Computed properties of Ta2NbP3 (P-6m2)

This crystal was modelled from Ta2NbN3 (P-6m2; itself made from TaN by substitution) by replacing N by P.

How was it computed?
Structure relaxed by PBE in the program GPAW. Relaxed separately: the machine-learned potential PET-OMAD-S.

Computing times, on virtual CPUs of a shared server
Method | k-points | One run
PBE (GPAW) | 13×13×4 | 3.4 min on 2 CPUs
r2SCAN+rVV10 (VASP) | 13×13×4 | not given
PET-OMAD-S | n/a | under 1 s on 1 CPU
One run is the wall time to compute the 6-atom cell from scratch, at fixed geometry with those k-points, plus any analysis of its bands, orbitals and charges, which differs between methods.

The density of states is a broadened average over interpolated bands, and can be 20% or more from the value at the Fermi level itself. The formation energy's elemental references include orthorhombic P.

Where are the atoms?
The crystal is hexagonal (P-6m2). Its primitive cell in JSON:
{"lattice_angstrom": [[3.3251, 0.0, 0.0], [-1.6625, 2.8796, 0.0], [0.0, 0.0, 10.0167]], "species": ["P", "P", "P", "Nb", "Ta", "Ta"], "fractional": [[0.6667, 0.3333, 0.6663], [0.6667, 0.3333, 0.0], [0.6667, 0.3333, 0.3337], [0.0, 0.0, 0.5], [0.0, 0.0, 0.8333], [0.0, 0.0, 0.1667]]}

What does the calculation predict?
Formation energy (eV/atom): PBE gives −0.985, PET-OMAD-S gives −1.043
Volume per atom (Å³): PBE gives 15.98, PET-OMAD-S gives 15.48
Bulk modulus (GPa): PET-OMAD-S gives 190
Density of states at E_F (states/eV per atom): PBE gives 0.17

It has no band gap in PBE, and the states at the Fermi level are mainly Ta d and Nb d.

What is known of its stability?
At 0 K, PET-OMAD-S finds no imaginary vibration in a supercell of 24 atoms.